HfTiZnN (P2/c)

HfTiZnN was built from Ti2ZnN (R-3m) by making a 2 + 2 superlattice of Ti and Hf (11-20) planes (on the ordered crystal's own axes).

We optimised the atoms and lattice with plane-wave r2SCAN in VASP, keeping the symmetry. For comparison we relaxed it with PBEsol (VASP) and the machine-learned potential PET-OMAD-S.

Computing times, on virtual CPUs of a shared AMD EPYC server
Method | k-points | One run
r2SCAN (VASP) | 7×6×5 | 4.8 min on 16 CPUs
PBEsol (VASP) | 7×6×5 | 3.2 min on 8 CPUs
MS0 (VASP) | 7×6×5 | 6.6 min on 12 CPUs
PET-OMAD-S | n/a | under 1 s on 1 CPU
One run is the wall time to compute the 16-atom cell from scratch, at fixed geometry with those k-points, plus any analysis of its bands, orbitals and charges, which differs between methods.

The density of states is a broadened average over interpolated bands, and can be 20% or more from the value at the Fermi level itself.

Property | Method and value
Formation energy (eV/atom) | r2SCAN gives −1.127, PBEsol gives −1.118, PET-OMAD-S gives −1.120
Volume per atom (Å³) | r2SCAN gives 14.09, PBEsol gives 13.85, PET-OMAD-S gives 13.80
Bulk modulus (GPa) | PET-OMAD-S gives 140
Density of states within 0.4 eV of E_F (states/eV per atom) | r2SCAN gives 0.44, PBEsol gives 0.50

It has no band gap in r2SCAN, and the states at the Fermi level are mainly Ti d and Hf d.

At 0 K, PET-OMAD-S finds no imaginary vibration in a supercell of 32 atoms.

The crystal is monoclinic (P2/c). Its primitive cell in POSCAR format:
HfTiZnN
1.0
-1.3859 5.1977 0
0 0 6.2485
6.9679 -0.0919 0
N Hf Ti Zn
4 4 4 4
Direct
0.5 0.0013 0.5
0.5 0.499 0.5
0 0.2487 0.5
0 0.751 0.5
0.2354 0.9973 0.6915
0.7354 0.2527 0.6915
0.7646 0.9973 0.3085
0.2646 0.2527 0.3085
0.223 0.5016 0.6634
0.723 0.7484 0.6634
0.777 0.5016 0.3366
0.277 0.7484 0.3366
0 0.9614 0
0 0.5374 0
0.5 0.2886 0
0.5 0.7126 0